Relaxed structures: Ga3Al4N7

The amount of Zn in Ga3Al4N7 was varied, by putting it in place of one Al atom (site 2 of 2) in cells of 56 and 14 atoms. In each cell the atoms and the lattice relaxed.

Ga3Al4N7 (R-3m), relaxed in PBEsol:
{"group": "R-3m", "cell": {"a": 2.915, "c": 50.001}, "sites": [["Al", "6c", 0, 0, 0.2145], ["Al", "6c", 0, 0, 0.3566], ["Ga", "3b", 0, 0, 0.5], ["Ga", "6c", 0, 0, 0.0711], ["N", "3a", 0, 0, 0], ["N", "6c", 0, 0, 0.1418], ["N", "6c", 0, 0, 0.2871], ["N", "6c", 0, 0, 0.4293]]}

Ga3Al4N7 (R-3m), relaxed in r2SCAN+D3(BJ)-ATM:
{"group": "R-3m", "cell": {"a": 2.904, "c": 49.831}, "sites": [["Al", "6c", 0, 0, 0.2145], ["Al", "6c", 0, 0, 0.3566], ["Ga", "3b", 0, 0, 0.5], ["Ga", "6c", 0, 0, 0.0711], ["N", "3a", 0, 0, 0], ["N", "6c", 0, 0, 0.1418], ["N", "6c", 0, 0, 0.2872], ["N", "6c", 0, 0, 0.4293]]}

Ga3Al4N7 (R-3m), relaxed in r2SCANh:
{"group": "R-3m", "cell": {"a": 2.903, "c": 49.812}, "sites": [["Al", "6c", 0, 0, 0.2145], ["Al", "6c", 0, 0, 0.3566], ["Ga", "3b", 0, 0, 0.5], ["Ga", "6c", 0, 0, 0.0711], ["N", "3a", 0, 0, 0], ["N", "6c", 0, 0, 0.1418], ["N", "6c", 0, 0, 0.2871], ["N", "6c", 0, 0, 0.4292]]}

Zn substituting for Al (site 2 of 2) in Ga3Al4N7 (R-3m), 6.25% Zn, spin-polarized, relaxed in r2SCAN:
{"group": "R3m", "cell": {"a": 5.834, "c": 50.07}, "sites": [["Al", "3a", 0, 0, 0.2855], ["Al", "3a", 0, 0, 0.7142], ["Al", "3a", 0, 0, 0.8573], ["Al", "9b", 0, 0.5, 0.2855], ["Al", "9b", 0.0006, 0.5003, 0.7142], ["Al", "9b", 0.0011, 0.5006, 0.8566], ["Al", "9b", 0.1672, 0.3343, 0.4771], ["Ga", "3a", 0, 0, 0.4279], ["Ga", "3a", 0, 0, 0.5711], ["Ga", "3a", 0, 0, 0.9998], ["Ga", "9b", 0.0001, 0.5001, 0.9999], ["Ga", "9b", 0.1667, 0.3334, 0.7623], ["Ga", "9b", 0.1668, 0.3336, 0.9045], ["N", "3a", 0, 0, 0.0707], ["N", "3a", 0, 0, 0.2129], ["N", "3a", 0, 0, 0.3581], ["N", "3a", 0, 0, 0.5001], ["N", "3a", 0, 0, 0.6418], ["N", "3a", 0, 0, 0.7871], ["N", "3a", 0, 0, 0.9294], ["N", "9b", 0.0004, 0.5002, 0.9295], ["N", "9b", 0.0011, 0.5006, 0.2133], ["N", "9b", 0.0103, 0.5052, 0.5009], ["N", "9b", 0.1667, 0.3333, 0.9751], ["N", "9b", 0.1668, 0.3337, 0.6914], ["N", "9b", 0.1673, 0.3347, 0.4036], ["N", "9b", 0.1724, 0.3447, 0.1196], ["Zn", "3a", 0, 0, 0.1437]]}

Zn substituting for Al (site 2 of 2) in Ga3Al4N7 (R-3m), 6.25% Zn, spin-polarized, relaxed in PBEsol (doubtful):
{"group": "R3m", "cell": {"a": 5.839, "c": 50.163}, "sites": [["Al", "3a", 0, 0, 0.2856], ["Al", "3a", 0, 0, 0.7142], ["Al", "3a", 0, 0, 0.8575], ["Al", "9b", 0, 0.5, 0.2856], ["Al", "9b", 0.0005, 0.5002, 0.7142], ["Al", "9b", 0.0009, 0.5004, 0.8566], ["Al", "9b", 0.1672, 0.3344, 0.477], ["Ga", "3a", 0, 0, 0.4279], ["Ga", "3a", 0, 0, 0.5711], ["Ga", "3a", 0, 0, 0.9998], ["Ga", "9b", 0.0001, 0.5, 0.9999], ["Ga", "9b", 0.1667, 0.3334, 0.7623], ["Ga", "9b", 0.1668, 0.3337, 0.9046], ["N", "3a", 0, 0, 0.0706], ["N", "3a", 0, 0, 0.2129], ["N", "3a", 0, 0, 0.3581], ["N", "3a", 0, 0, 0.5001], ["N", "3a", 0, 0, 0.6418], ["N", "3a", 0, 0, 0.787], ["N", "3a", 0, 0, 0.9295], ["N", "9b", 0.0005, 0.5003, 0.9295], ["N", "9b", 0.0012, 0.5006, 0.2133], ["N", "9b", 0.0105, 0.5053, 0.5008], ["N", "9b", 0.1667, 0.3334, 0.9751], ["N", "9b", 0.1668, 0.3337, 0.6913], ["N", "9b", 0.1674, 0.3349, 0.4036], ["N", "9b", 0.1723, 0.3447, 0.1196], ["Zn", "3a", 0, 0, 0.1436]]}

Zn substituting for Al (site 2 of 2) in Ga3Al4N7 (R-3m), 6.25% Zn, spin-polarized, relaxed in r2SCAN+D3(BJ)-ATM:
{"group": "R3m", "cell": {"a": 5.821, "c": 49.956}, "sites": [["Al", "3a", 0, 0, 0.2145], ["Al", "3a", 0, 0, 0.6427], ["Al", "3a", 0, 0, 0.7858], ["Al", "9b", 0.0009, 0.5005, 0.3563], ["Al", "9b", 0.1667, 0.3333, 0.5478], ["Al", "9b", 0.167, 0.334, 0.1191], ["Al", "9b", 0.1672, 0.3345, 0.9768], ["Ga", "3a", 0, 0, 0.0722], ["Ga", "3a", 0, 0, 0.5002], ["Ga", "3a", 0, 0, 0.9289], ["Ga", "9b", 0, 0.5, 0.0711], ["Ga", "9b", 0.0003, 0.5001, 0.9288], ["Ga", "9b", 0.1667, 0.3334, 0.8335], ["N", "3a", 0, 0, 0.1419], ["N", "3a", 0, 0, 0.287], ["N", "3a", 0, 0, 0.4293], ["N", "3a", 0, 0, 0.5706], ["N", "3a", 0, 0, 0.7129], ["N", "3a", 0, 0, 0.8582], ["N", "3a", 0, 0, 0.9999], ["N", "9b", 0.0004, 0.5002, 0.1419], ["N", "9b", 0.0013, 0.5007, 0.4297], ["N", "9b", 0.0114, 0.5057, 0.7138], ["N", "9b", 0.1667, 0.3333, 0.1915], ["N", "9b", 0.1668, 0.3337, 0.9039], ["N", "9b", 0.1672, 0.3345, 0.62], ["N", "9b", 0.1718, 0.3435, 0.3324], ["Zn", "3a", 0, 0, 0.3563]]}

Zn substituting for Al (site 2 of 2) in Ga3Al4N7 (R-3m), 25% Zn, spin-polarized, relaxed in r2SCAN:
14
Lattice="1.4653 2.5379 0 -1.4653 2.5379 0 0 -1.692 16.9114" pbc="T T T"
Zn 0 1.692 1.15
N 0 3.384 2.526
Ga 0 0 3.682
N 0 1.692 4.967
Al 0 3.384 6.088
N 0 0 7.242
Ga 0 1.692 8.478
N 0 3.384 9.716
Al 0 0 10.866
N 0 1.692 11.997
Ga 0 3.384 13.255
N 0 0 14.467
Al 0 1.692 15.672
N 0 3.384 16.729

Zn substituting for Al (site 2 of 2) in Ga3Al4N7 (R-3m), 25% Zn, spin-polarized, relaxed in PBEsol:
14
Lattice="1.4677 2.5422 0 -1.4677 2.5422 0 0 -1.6948 16.8866" pbc="T T T"
Zn 0 1.695 1.15
N 0 3.39 2.513
Ga 0 0 3.654
N 0 1.695 4.958
Al 0 3.39 6.066
N 0 0 7.229
Ga 0 1.695 8.461
N 0 3.39 9.704
Al 0 0 10.853
N 0 1.695 11.983
Ga 0 3.39 13.248
N 0 0 14.452
Al 0 1.695 15.669
N 0 3.39 16.708

Zn substituting for Al (site 2 of 2) in Ga3Al4N7 (R-3m), 25% Zn, spin-polarized, relaxed in r2SCAN+D3(BJ)-ATM:
14
Lattice="1.4619 2.532 0 -1.4619 2.532 0 0 -1.688 16.8701" pbc="T T T"
Zn 0 1.688 1.149
N 0 3.376 2.517
Ga 0 0 3.672
N 0 1.688 4.954
Al 0 3.376 6.073
N 0 0 7.224
Ga 0 1.688 8.458
N 0 3.376 9.693
Al 0 0 10.839
N 0 1.688 11.968
Ga 0 3.376 13.223
N 0 0 14.433
Al 0 1.688 15.634
N 0 3.376 16.69

Zn substituting for Al (site 2 of 2) in Ga3Al4N7 (R-3m), 25% Zn, spin-polarized, relaxed in HSE06:
14
Lattice="1.4616 2.5316 0 -1.4616 2.5316 0 0 -1.6877 16.9613" pbc="T T T"
Zn 0 1.688 1.12
N 0 3.375 2.551
Ga 0 0 3.731
N 0 1.688 4.993
Al 0 3.375 6.127
N 0 0 7.27
Ga 0 1.688 8.511
N 0 3.375 9.739
Al 0 0 10.9
N 0 1.688 12.021
Ga 0 3.375 13.294
N 0 0 14.488
Al 0 1.688 15.705
N 0 3.375 16.759
